Relaxed structures: Cd3Hg2STe4

In Cd3Hg2STe4, every Hg atom was replaced by Mg or Zn. Each began in the structure of Cd3Hg2STe4, and the atoms and the lattice relaxed within its symmetry.

Cd3Hg2STe4 (Imm2), relaxed in PBEsol:
{"group": "Imm2", "cell": {"a": 4.516, "b": 4.518, "c": 31.566}, "sites": [["Cd", "2a", 0, 0, 0.2055], ["Cd", "2a", 0, 0, 0.3898], ["Cd", "2a", 0, 0, 0.8099], ["Hg", "2a", 0, 0, 0.6001], ["Hg", "2a", 0, 0, 0.9946], ["S", "2b", 0, 0.5, 0.3499], ["Te", "2b", 0, 0.5, 0.153], ["Te", "2b", 0, 0.5, 0.5474], ["Te", "2b", 0, 0.5, 0.7577], ["Te", "2b", 0, 0.5, 0.942]]}

Cd3Mg2STe4 (Imm2), relaxed in r2SCAN (doubtful: two programs disagree under PBEsol):
{"group": "Imm2", "cell": {"a": 4.528, "b": 4.529, "c": 31.68}, "sites": [["Cd", "2b", 0, 0.5, 0.1901], ["Cd", "2b", 0, 0.5, 0.6086], ["Cd", "2b", 0, 0.5, 0.7961], ["Mg", "2b", 0, 0.5, 0.0043], ["Mg", "2b", 0, 0.5, 0.401], ["S", "2a", 0, 0, 0.1493], ["Te", "2a", 0, 0, 0.3496], ["Te", "2a", 0, 0, 0.5554], ["Te", "2a", 0, 0, 0.743], ["Te", "2a", 0, 0, 0.9526]]}

Cd3Mg2STe4 (Imm2), relaxed in PBEsol (doubtful: two programs disagree under PBEsol):
{"group": "Imm2", "cell": {"a": 4.488, "b": 4.49, "c": 31.502}, "sites": [["Cd", "2a", 0, 0, 0.1902], ["Cd", "2a", 0, 0, 0.609], ["Cd", "2a", 0, 0, 0.7956], ["Mg", "2a", 0, 0, 0.0047], ["Mg", "2a", 0, 0, 0.4005], ["S", "2b", 0, 0.5, 0.1497], ["Te", "2b", 0, 0.5, 0.3487], ["Te", "2b", 0, 0.5, 0.5563], ["Te", "2b", 0, 0.5, 0.7429], ["Te", "2b", 0, 0.5, 0.9526]]}

Cd3Zn2STe4 (Imm2), relaxed in PBEsol:
{"group": "Imm2", "cell": {"a": 4.373, "b": 4.374, "c": 30.947}, "sites": [["Cd", "2a", 0, 0, 0.1989], ["Cd", "2a", 0, 0, 0.3964], ["Cd", "2a", 0, 0, 0.8097], ["S", "2b", 0, 0.5, 0.3531], ["Te", "2b", 0, 0.5, 0.143], ["Te", "2b", 0, 0.5, 0.5475], ["Te", "2b", 0, 0.5, 0.7543], ["Te", "2b", 0, 0.5, 0.9521], ["Zn", "2a", 0, 0, 0.5954], ["Zn", "2a", 0, 0, 0.9995]]}
